Relaxed structures: CaTe

A uniaxial stress strained CaTe along [1-100]. Positive strain is tensile. The atoms and the rest of the lattice relaxed, so that the only stress is the imposed one.

CaTe (P63/mmc), relaxed in r2SCAN (VASP):
{"group": "P6_3/mmc", "cell": {"a": 4.46, "c": 7.649}, "sites": [["Ca", "2a", 0, 0, 0], ["Te", "2c", "1/3", "2/3", 0.25]]}

CaTe (P63/mmc), relaxed in LDA (Quantum ESPRESSO):
{"group": "P6_3/mmc", "cell": {"a": 4.336, "c": 7.447}, "sites": [["Ca", "2a", 0, 0, 0], ["Te", "2c", "1/3", "2/3", 0.25]]}

CaTe (P63/mmc), relaxed in vdW-DF3-opt1 (Quantum ESPRESSO):
{"group": "P6_3/mmc", "cell": {"a": 4.399, "c": 7.549}, "sites": [["Ca", "2a", 0, 0, 0], ["Te", "2c", "1/3", "2/3", 0.25]]}

CaTe (P63/mmc), +0.5% uniaxial strain along [1-100], relaxed in r2SCAN (VASP):
{"group": "Cmcm", "cell": {"a": 4.453, "b": 7.764, "c": 7.642}, "sites": [["Ca", "4a", 0, 0, 0], ["Te", "4c", 0, 0.3328, 0.25]]}

CaTe (P63/mmc), +0.5% uniaxial strain along [1-100], relaxed in PBEsol (VASP):
{"group": "Cmcm", "cell": {"a": 4.388, "b": 7.651, "c": 7.555}, "sites": [["Ca", "4a", 0, 0, 0], ["Te", "4c", 0, 0.3327, 0.25]]}

CaTe (P63/mmc), +0.5% uniaxial strain along [1-100], relaxed in LDA (Quantum ESPRESSO):
{"group": "Cmcm", "cell": {"a": 4.328, "b": 7.548, "c": 7.439}, "sites": [["Ca", "4a", 0, 0, 0], ["Te", "4c", 0, 0.3326, 0.25]]}

CaTe (P63/mmc), +0.5% uniaxial strain along [1-100], relaxed in vdW-DF3-opt1 (Quantum ESPRESSO):
{"group": "Cmcm", "cell": {"a": 4.391, "b": 7.658, "c": 7.542}, "sites": [["Ca", "4a", 0, 0, 0], ["Te", "4c", 0, 0.3327, 0.25]]}

CaTe (P63/mmc), +1% uniaxial strain along [1-100], relaxed in r2SCAN (VASP):
{"group": "Cmcm", "cell": {"a": 4.445, "b": 7.802, "c": 7.636}, "sites": [["Ca", "4a", 0, 0, 0], ["Te", "4c", 0, 0.3322, 0.25]]}

CaTe (P63/mmc), +1% uniaxial strain along [1-100], relaxed in PBEsol (VASP):
{"group": "Cmcm", "cell": {"a": 4.38, "b": 7.689, "c": 7.548}, "sites": [["Ca", "4a", 0, 0, 0], ["Te", "4c", 0, 0.332, 0.25]]}

CaTe (P63/mmc), +1% uniaxial strain along [1-100], relaxed in LDA (Quantum ESPRESSO):
{"group": "Cmcm", "cell": {"a": 4.32, "b": 7.586, "c": 7.433}, "sites": [["Ca", "4a", 0, 0, 0], ["Te", "4c", 0, 0.3319, 0.25]]}

CaTe (P63/mmc), +1% uniaxial strain along [1-100], relaxed in vdW-DF3-opt1 (Quantum ESPRESSO):
{"group": "Cmcm", "cell": {"a": 4.384, "b": 7.696, "c": 7.535}, "sites": [["Ca", "4a", 0, 0, 0], ["Te", "4c", 0, 0.332, 0.25]]}

CaTe (P63/mmc), +1.5% uniaxial strain along [1-100], relaxed in r2SCAN (VASP):
{"group": "Cmcm", "cell": {"a": 4.438, "b": 7.841, "c": 7.63}, "sites": [["Ca", "4a", 0, 0, 0], ["Te", "4c", 0, 0.3317, 0.25]]}

CaTe (P63/mmc), +1.5% uniaxial strain along [1-100], relaxed in PBEsol (VASP):
{"group": "Cmcm", "cell": {"a": 4.372, "b": 7.727, "c": 7.541}, "sites": [["Ca", "4a", 0, 0, 0], ["Te", "4c", 0, 0.3314, 0.25]]}

CaTe (P63/mmc), +1.5% uniaxial strain along [1-100], relaxed in LDA (Quantum ESPRESSO):
{"group": "Cmcm", "cell": {"a": 4.313, "b": 7.623, "c": 7.425}, "sites": [["Ca", "4a", 0, 0, 0], ["Te", "4c", 0, 0.3313, 0.25]]}

CaTe (P63/mmc), +1.5% uniaxial strain along [1-100], relaxed in vdW-DF3-opt1 (Quantum ESPRESSO):
{"group": "Cmcm", "cell": {"a": 4.376, "b": 7.734, "c": 7.528}, "sites": [["Ca", "4a", 0, 0, 0], ["Te", "4c", 0, 0.3314, 0.25]]}

CaTe (P63/mmc), +1.5% uniaxial strain along [1-100], other dimensions held, relaxed in r2SCAN (VASP):
{"group": "Cmcm", "cell": {"a": 4.46, "b": 7.841, "c": 7.649}, "sites": [["Ca", "4a", 0, 0, 0], ["Te", "4c", 0, 0.3322, 0.25]]}

CaTe (P63/mmc), +1.5% uniaxial strain along [1-100], other dimensions held, relaxed in PBEsol (VASP):
{"group": "Cmcm", "cell": {"a": 4.395, "b": 7.727, "c": 7.561}, "sites": [["Ca", "4a", 0, 0, 0], ["Te", "4c", 0, 0.3319, 0.25]]}

CaTe (P63/mmc), +1.5% uniaxial strain along [1-100], other dimensions held, relaxed in LDA (Quantum ESPRESSO):
{"group": "Cmcm", "cell": {"a": 4.336, "b": 7.623, "c": 7.447}, "sites": [["Ca", "4a", 0, 0, 0], ["Te", "4c", 0, 0.3318, 0.25]]}

CaTe (P63/mmc), +1.5% uniaxial strain along [1-100], other dimensions held, relaxed in vdW-DF3-opt1 (Quantum ESPRESSO):
{"group": "Cmcm", "cell": {"a": 4.399, "b": 7.734, "c": 7.549}, "sites": [["Ca", "4a", 0, 0, 0], ["Te", "4c", 0, 0.3319, 0.25]]}
